Relaxed structures: WSiC2

The amount of Ge in WSiC2 was varied, by putting it in place of one C atom (site 3 of 8) in cells of 64 and 16 atoms. In each cell the atoms and the lattice relaxed.

WSiC2 (R3m), relaxed in r2SCAN:
{"group": "R3m", "cell": {"a": 3.111, "c": 66.214}, "sites": [["C", "3a", 0, 0, 0.0977], ["C", "3a", 0, 0, 0.2558], ["C", "3a", 0, 0, 0.3398], ["C", "3a", 0, 0, 0.4757], ["C", "3a", 0, 0, 0.5513], ["C", "3a", 0, 0, 0.7197], ["C", "3a", 0, 0, 0.8466], ["C", "3a", 0, 0, 0.9685], ["Si", "3a", 0, 0, 0.5043], ["Si", "3a", 0, 0, 0.5803], ["Si", "3a", 0, 0, 0.8755], ["Si", "3a", 0, 0, 0.9981], ["W", "3a", 0, 0, 0.1279], ["W", "3a", 0, 0, 0.2878], ["W", "3a", 0, 0, 0.3719], ["W", "3a", 0, 0, 0.75]]}

WSiC2 (R3m), relaxed in PBEsol:
{"group": "R3m", "cell": {"a": 3.096, "c": 66.287}, "sites": [["C", "3a", 0, 0, 0.0315], ["C", "3a", 0, 0, 0.1533], ["C", "3a", 0, 0, 0.2804], ["C", "3a", 0, 0, 0.4486], ["C", "3a", 0, 0, 0.5242], ["C", "3a", 0, 0, 0.66], ["C", "3a", 0, 0, 0.744], ["C", "3a", 0, 0, 0.9023], ["Si", "3a", 0, 0, 0.0019], ["Si", "3a", 0, 0, 0.1244], ["Si", "3a", 0, 0, 0.4197], ["Si", "3a", 0, 0, 0.4956], ["W", "3a", 0, 0, 0.2502], ["W", "3a", 0, 0, 0.6283], ["W", "3a", 0, 0, 0.7123], ["W", "3a", 0, 0, 0.8721]]}

Ge substituting for C (site 3 of 8) in WSiC2 (R3m), 3.12% Ge, relaxed in r2SCAN:
{"group": "R3m", "cell": {"a": 6.246, "c": 66.611}, "sites": [["C", "3a", 0, 0, 0.0332], ["C", "3a", 0, 0, 0.1515], ["C", "3a", 0, 0, 0.2761], ["C", "3a", 0, 0, 0.4477], ["C", "3a", 0, 0, 0.526], ["C", "3a", 0, 0, 0.6591], ["C", "3a", 0, 0, 0.7437], ["C", "9b", 0.0007, 0.5003, 0.4479], ["C", "9b", 0.001, 0.5005, 0.6613], ["C", "9b", 0.0015, 0.5007, 0.7435], ["C", "9b", 0.0031, 0.5015, 0.1526], ["C", "9b", 0.1729, 0.3457, 0.3642], ["C", "9b", 0.1764, 0.3528, 0.8555], ["C", "9b", 0.1812, 0.3624, 0.2376], ["C", "9b", 0.1846, 0.3692, 0.6192], ["Ge", "3a", 0, 0, 0.8985], ["Si", "3a", 0, 0, 0.0034], ["Si", "3a", 0, 0, 0.1232], ["Si", "3a", 0, 0, 0.419], ["Si", "3a", 0, 0, 0.4969], ["Si", "9b", 0.0019, 0.501, 0.4192], ["Si", "9b", 0.0024, 0.5012, 0.1238], ["Si", "9b", 0.1685, 0.337, 0.8274], ["Si", "9b", 0.1696, 0.3392, 0.3349], ["W", "3a", 0, 0, 0.2437], ["W", "3a", 0, 0, 0.6243], ["W", "3a", 0, 0, 0.7119], ["W", "3a", 0, 0, 0.8635], ["W", "9b", 0.0259, 0.513, 0.8738], ["W", "9b", 0.0362, 0.5181, 0.2556], ["W", "9b", 0.1761, 0.3521, 0.0453], ["W", "9b", 0.1847, 0.3693, 0.963]]}

Ge substituting for C (site 3 of 8) in WSiC2 (R3m), 3.12% Ge, relaxed in PBEsol:
{"group": "R3m", "cell": {"a": 6.217, "c": 66.598}, "sites": [["C", "3a", 0, 0, 0.0333], ["C", "3a", 0, 0, 0.1515], ["C", "3a", 0, 0, 0.2761], ["C", "3a", 0, 0, 0.4477], ["C", "3a", 0, 0, 0.5259], ["C", "3a", 0, 0, 0.6587], ["C", "3a", 0, 0, 0.7437], ["C", "9b", 0.0009, 0.5004, 0.4479], ["C", "9b", 0.001, 0.5005, 0.6612], ["C", "9b", 0.0016, 0.5008, 0.7434], ["C", "9b", 0.0034, 0.5017, 0.1526], ["C", "9b", 0.1728, 0.3455, 0.3641], ["C", "9b", 0.1783, 0.3565, 0.8556], ["C", "9b", 0.1825, 0.3651, 0.2376], ["C", "9b", 0.185, 0.3701, 0.6192], ["Ge", "3a", 0, 0, 0.8982], ["Si", "3a", 0, 0, 0.0034], ["Si", "3a", 0, 0, 0.1232], ["Si", "3a", 0, 0, 0.419], ["Si", "3a", 0, 0, 0.4968], ["Si", "9b", 0.002, 0.501, 0.4192], ["Si", "9b", 0.0024, 0.5012, 0.1238], ["Si", "9b", 0.1685, 0.337, 0.8274], ["Si", "9b", 0.17, 0.34, 0.3349], ["W", "3a", 0, 0, 0.2441], ["W", "3a", 0, 0, 0.6244], ["W", "3a", 0, 0, 0.712], ["W", "3a", 0, 0, 0.8631], ["W", "9b", 0.0215, 0.5108, 0.8738], ["W", "9b", 0.0328, 0.5164, 0.2558], ["W", "9b", 0.1758, 0.3515, 0.0454], ["W", "9b", 0.1847, 0.3694, 0.9631]]}

Ge substituting for C (site 3 of 8) in WSiC2 (R3m), 12.5% Ge, relaxed in r2SCAN:
16
Lattice="1.5336 2.6563 0 -1.5336 2.6563 0 0 -1.7708 23.8756" pbc="T T T"
C 0 1.771 0.086
W 0 1.771 2.211
C 0 3.542 3.175
W 0 3.542 5.165
Ge 0 0 7.255
W 0 0 9.791
C 0 1.771 10.824
Si 0 1.771 12.712
C 0 3.542 13.321
Si 0 3.542 15.229
C 0 1.771 15.846
Si 0 1.771 17.756
C 0 0 18.366
W 0 0 20.478
C 0 3.542 21.436
Si 0 3.542 23.394

Ge substituting for C (site 3 of 8) in WSiC2 (R3m), 12.5% Ge, relaxed in PBEsol:
16
Lattice="1.526 2.6431 0 -1.526 2.6431 0 0 -1.7621 23.8885" pbc="T T T"
C 0 1.762 0.1
W 0 1.762 2.203
C 0 3.524 3.189
W 0 3.524 5.164
Ge 0 0 7.252
W 0 0 9.781
C 0 1.762 10.83
Si 0 1.762 12.716
C 0 3.524 13.33
Si 0 3.524 15.235
C 0 1.762 15.857
Si 0 1.762 17.764
C 0 0 18.386
W 0 0 20.482
C 0 3.524 21.454
Si 0 3.524 23.406
